Cubic Sr2AgZn from first principles

The starting structure is a calculated one from the Alexandria database (agm002193910).

Structure relaxed by r2SCAN in our DFT code. Relaxed separately: PBEsol (our DFT code).

Computing times, on virtual CPUs of a shared AMD EPYC server
Method | k-points | One run
r2SCAN (our DFT code) | 9×9×9 | 29 s on 1 CPU
PBEsol (our DFT code) | 9×9×9 | 18 s on 1 CPU
r2SCAN-L (VASP) | 9×9×9 | not given
revTPSS (VASP) | 9×9×9 | not given
HSE06 (our DFT code) | 7×7×7 | 39 s on 4 CPUs
HSEsol (our DFT code) | 7×7×7 | 37 s on 4 CPUs
One run is the wall time to compute the 4-atom cell from scratch, at fixed geometry with those k-points, plus any analysis of its bands, orbitals and charges, which differs between methods.

The plasma energy is the unscreened one, from the bands' slopes on the Fermi surface, which was sampled on a fine grid of its own, and not on the k-mesh. It is not the plasmon's energy, which is shifted by transitions between bands. Among metals that have been measured, Drude fits to optical data mostly come within 10% of such values for simple and noble metals. They are up to about 40% lower for transition metals and their compounds, and lower still for strongly correlated ones. The resistivity is only the part that phonons cause in a perfect, ordered crystal, by the Boltzmann equation with harmonic phonons and no thermal expansion. In tests, half of 74 compounds measured 1.1 to 2 times r2SCAN's value, or 1.2 to 2.1 times PBEsol's, in part from their defects. A quarter measured more, carbides often several times as much, and a few about a third less than was computed. The k-mesh alone can make changes of about 3% in the density of states, so its trend here is hardly resolved.

The crystal is cubic (Fm-3m). Its primitive cell in extended XYZ format, in Å:
4
Lattice="0 3.8913 3.8913 3.8913 0 3.8913 3.8913 3.8913 0" pbc="T T T"
Zn 3.891 3.891 3.891
Sr 1.946 1.946 1.946
Sr 5.837 5.837 5.837
Ag 0 0 0

Property | r2SCAN | PBEsol
Formation energy (eV/atom) | −0.182 | −0.169
Volume per atom (Å³) | 29.46 | 28.17
Resistivity from phonons at 300 K (mean over directions), in μΩ cm | 22.5 | 20.8
Drude plasma energy (mean over directions), in eV | 5.15 | 5.12

It has no band gap in r2SCAN, and the states at the Fermi level are mainly Sr d, Sr s and Zn p. It has none in HSE06 or HSEsol either.

At 0 K, r2SCAN finds no imaginary vibration in a supercell of 32 atoms.